Relaxed structures: PbSe2

In PbSe2, a fraction x of the Se atoms was replaced by S. Every composition used one cell of 6 atoms with 4 of these sites, and the atoms and the lattice relaxed.

PbSe2 (I4/mcm), relaxed in BEEF-vdW (VASP):
{"group": "I4/mcm", "cell": {"a": 6.569, "c": 7.952}, "sites": [["Pb", "4a", 0, 0, 0.25], ["Se", "8h", 0.13, 0.37, 0]]}

PbSe2 (I4/mcm), relaxed in TPSS (VASP):
{"group": "I4/mcm", "cell": {"a": 6.466, "c": 7.774}, "sites": [["Pb", "4a", 0, 0, 0.25], ["Se", "8h", 0.1316, 0.3684, 0]]}

PbSe2 (I4/mcm), relaxed in ωB97X (VASP):
{"group": "I4/mcm", "cell": {"a": 6.552, "c": 7.939}, "sites": [["Pb", "4a", 0, 0, 0.25], ["Se", "8h", 0.1272, 0.3728, 0]]}

Pb2Se3S (Fmm2), relaxed in BEEF-vdW (VASP):
{"group": "Fmm2", "cell": {"a": 7.889, "b": 9.175, "c": 9.173}, "sites": [["Pb", "8b", 0.25, 0.25, 0.2463], ["S", "4a", 0, 0, 0.6281], ["Se", "4a", 0, 0, 0.381], ["Se", "8c", 0, 0.131, 0.9991]]}

Pb2Se3S (Fmm2), relaxed in TPSS (VASP):
{"group": "Fmm2", "cell": {"a": 7.716, "b": 9.022, "c": 9.045}, "sites": [["Pb", "8b", 0.25, 0.25, 0.2537], ["S", "4a", 0, 0, 0.8696], ["Se", "4a", 0, 0, 0.1202], ["Se", "8c", 0, 0.1328, 0.5015]]}

Pb2Se3S (Fmm2), relaxed in LDA (SIESTA):
{"group": "Fmm2", "cell": {"a": 7.658, "b": 8.895, "c": 8.919}, "sites": [["Pb", "8b", 0.25, 0.25, 0.2551], ["S", "4a", 0, 0, 0.8639], ["Se", "4a", 0, 0, 0.1219], ["Se", "8c", 0, 0.137, 0.502]]}

PbSeS (Ima2), relaxed in r2SCAN (our DFT code):
{"group": "Ima2", "cell": {"a": 7.678, "b": 6.361, "c": 6.28}, "sites": [["Pb", "4a", 0, 0, 0.2406], ["S", "4b", 0.25, 0.629, 0.3803], ["Se", "4b", 0.25, 0.1198, 0.6292]]}

PbSeS (Ima2), relaxed in PBEsol (our DFT code):
{"group": "Ima2", "cell": {"a": 7.589, "b": 6.262, "c": 6.198}, "sites": [["Pb", "4a", 0, 0, 0.2412], ["S", "4b", 0.25, 0.6334, 0.3818], ["Se", "4b", 0.25, 0.1205, 0.627]]}

PbSeS (Ima2), relaxed in LDA (VASP):
{"group": "Ima2", "cell": {"a": 7.504, "b": 6.209, "c": 6.153}, "sites": [["Pb", "4a", 0, 0, 0.2415], ["S", "4b", 0.25, 0.6348, 0.3822], ["Se", "4b", 0.25, 0.1207, 0.6264]]}

PbSeS (Ima2), relaxed in BEEF-vdW (VASP):
{"group": "Ima2", "cell": {"a": 7.818, "b": 6.451, "c": 6.352}, "sites": [["Pb", "4a", 0, 0, 0.24], ["S", "4b", 0.25, 0.6285, 0.3804], ["Se", "4b", 0.25, 0.1194, 0.6296]]}

PbSeS (Ima2), relaxed in TPSS (VASP):
{"group": "Ima2", "cell": {"a": 7.65, "b": 6.337, "c": 6.274}, "sites": [["Pb", "4a", 0, 0, 0.2413], ["S", "4b", 0.25, 0.6324, 0.3811], ["Se", "4b", 0.25, 0.1202, 0.6276]]}

PbSeS (Ima2), relaxed in ωB97X (VASP):
{"group": "Ima2", "cell": {"a": 7.817, "b": 6.507, "c": 6.292}, "sites": [["Pb", "4a", 0, 0, 0.2296], ["S", "4b", 0.25, 0.6191, 0.3853], ["Se", "4b", 0.25, 0.1206, 0.6351]]}

Pb2SeS3 (Fmm2), relaxed in BEEF-vdW (VASP):
{"group": "Fmm2", "cell": {"a": 7.75, "b": 8.928, "c": 8.935}, "sites": [["Pb", "8b", 0.25, 0.25, 0.2556], ["S", "4a", 0, 0, 0.3694], ["S", "8c", 0, 0.1172, 0.9994], ["Se", "4a", 0, 0, 0.6208]]}

Pb2SeS3 (Fmm2), relaxed in TPSS (VASP):
{"group": "Fmm2", "cell": {"a": 7.589, "b": 8.812, "c": 8.793}, "sites": [["Pb", "8b", 0.25, 0.25, 0.2451], ["S", "4a", 0, 0, 0.1329], ["S", "8c", 0, 0.1192, 0.4995], ["Se", "4a", 0, 0, 0.8777]]}

Pb2SeS3 (Fmm2), relaxed in LDA (SIESTA):
{"group": "Fmm2", "cell": {"a": 7.532, "b": 8.664, "c": 8.658}, "sites": [["Pb", "8b", 0.25, 0.25, 0.2441], ["S", "4a", 0, 0, 0.1383], ["S", "8c", 0, 0.1221, 0.4989], ["Se", "4a", 0, 0, 0.8758]]}

PbS2 (I4/mcm), relaxed in BEEF-vdW (VASP):
{"group": "I4/mcm", "cell": {"a": 6.224, "c": 7.674}, "sites": [["Pb", "4a", 0, 0, 0.25], ["S", "8h", 0.1184, 0.3816, 0]]}

PbS2 (I4/mcm), relaxed in TPSS (VASP):
{"group": "I4/mcm", "cell": {"a": 6.138, "c": 7.521}, "sites": [["Pb", "4a", 0, 0, 0.25], ["S", "8h", 0.1205, 0.3795, 0]]}

PbS2 (I4/mcm), relaxed in ωB97X (VASP):
{"group": "I4/mcm", "cell": {"a": 6.2, "c": 7.683}, "sites": [["Pb", "4a", 0, 0, 0.25], ["S", "8h", 0.1173, 0.3827, 0]]}
